Relaxed structures: MnFeGe2

A uniaxial stress strained MnFeGe2 along [100]. Positive strain is tensile. The atoms and the rest of the lattice relaxed, so that the only stress is the imposed one.

MnFeGe2 (P21), -1.6% uniaxial strain along [100], spin-polarized, relaxed in PBE:
{"group": "P2_1", "cell": {"a": 4.634, "b": 4.734, "c": 4.733, "beta": 90.39}, "sites": [["Fe", "2a", 0.362, 0.1361, 0.6174], ["Ge", "2a", 0.1597, 0.6569, 0.5913], ["Ge", "2a", 0.344, 0.3438, 0.0962], ["Mn", "2a", 0.1359, 0.8632, 0.113]]}

MnFeGe2 (P21), -0.8% uniaxial strain along [100], spin-polarized, relaxed in PBE:
{"group": "P2_1", "cell": {"a": 4.672, "b": 4.724, "c": 4.724, "beta": 90.39}, "sites": [["Fe", "2a", 0.3628, 0.1357, 0.6172], ["Ge", "2a", 0.1598, 0.6569, 0.5913], ["Ge", "2a", 0.3438, 0.3437, 0.0962], ["Mn", "2a", 0.1355, 0.8637, 0.1122]]}

MnFeGe2 (P21), +0.8% uniaxial strain along [100], spin-polarized, relaxed in PBE:
{"group": "P2_1", "cell": {"a": 4.705, "b": 4.704, "c": 4.747, "beta": 90.4}, "sites": [["Fe", "2a", 0.3831, 0.3651, 0.6355], ["Ge", "2a", 0.0964, 0.6565, 0.3431], ["Ge", "2a", 0.4084, 0.843, 0.8397], ["Mn", "2a", 0.1108, 0.1353, 0.1346]]}

MnFeGe2 (P21), +1.6% uniaxial strain along [100], spin-polarized, relaxed in PBE:
{"group": "P2_1", "cell": {"a": 4.697, "b": 4.694, "c": 4.785, "beta": 90.41}, "sites": [["Fe", "2a", 0.3832, 0.3655, 0.6346], ["Ge", "2a", 0.0966, 0.6566, 0.3427], ["Ge", "2a", 0.4083, 0.843, 0.8395], ["Mn", "2a", 0.1102, 0.1348, 0.1341]]}

MnFeGe2 (P21), +1.6% uniaxial strain along [100], other dimensions held, spin-polarized, relaxed in PBE:
{"group": "P2_1", "cell": {"a": 4.714, "b": 4.714, "c": 4.785, "beta": 90.4}, "sites": [["Fe", "2a", 0.3826, 0.3659, 0.6344], ["Ge", "2a", 0.0965, 0.6567, 0.3426], ["Ge", "2a", 0.4084, 0.8428, 0.8394], ["Mn", "2a", 0.1106, 0.1346, 0.1341]]}
